V5Co6Si (Cmmm)

This crystal was modelled from V5Mn6Si (Cmmm) by replacing Mn by Co.

Structure relaxed by r2SCAN in the program VASP. Also run on that structure: BEEF-vdW (VASP). Relaxed separately: PBEsol (GPAW).

Computing times, on virtual CPUs of a shared Intel Xeon server
Method | k-points | One run
r2SCAN (VASP) | 8×8×6 | not given
PBEsol (GPAW) | 8×8×6 | 10 min on 8 CPUs
BEEF-vdW (VASP) | 8×8×6 | not given
PBEsol+DMFT (w2dynamics) | 10×6×10 | not given
One run is the wall time to compute the 12-atom cell from scratch, at fixed geometry with those k-points, plus any analysis of its bands, orbitals and charges, which differs between methods. DMFT's k-points and times are for primitive cells, which can have fewer atoms, and one run covers its bands and all the iterations of its loop.

r2SCAN tends to overstate a metal's moments. BEEF-vdW is a GGA with nonlocal correlation for dispersion forces, fitted with surface chemistry in mind. The density of states is a broadened average over interpolated bands, and can be 20% or more from the value at the Fermi level itself. The spins were started parallel, and another order may lie lower.

Property | r2SCAN | PBEsol | BEEF-vdW
Formation energy (eV/atom) | −0.275 | −0.218 | n/a
Spin moment per atom (μB) | 0.91 | 0.85 | 0.87
Volume per atom (Å³) | 11.76 | 11.54 | n/a
Density of states within 0.4 eV of E_F (states/eV per atom) | 0.57 | 1.07 | 0.94

It has no band gap in r2SCAN, and the states at the Fermi level are mainly V d and Co d. The machine-learned potential MACE-MPA-0 has no result, as it relaxes the crystal to another structure. Dynamical mean-field theory (PBEsol+DMFT in w2dynamics; U = 7.3 eV and J = 0.88 eV on Co d; U = 4.9 eV and J = 0.64 eV on V d) describes the paramagnet at 600 K. Such results depend on U and J. The paramagnet is a metal whose quasiparticles are damped, so its mass enhancement is rough. It has a mass enhancement of 2.0 and unscreened d moments of up to 0.7 μB.

The crystal is orthorhombic (Cmmm). Its primitive cell in POSCAR format:
V5Co6Si
1.0
2.0174 -6.0639 0
2.0174 6.0639 0
0 0 5.7663
Si V Co
1 5 6
Direct
0 0 0.5
0 0 0
0.6713 0.3287 0
0.3287 0.6713 0
0.6645 0.3355 0.5
0.3355 0.6645 0.5
0.5 0.5 0.2538
0.5 0.5 0.7462
0.836 0.164 0.2579
0.164 0.836 0.7421
0.164 0.836 0.2579
0.836 0.164 0.7421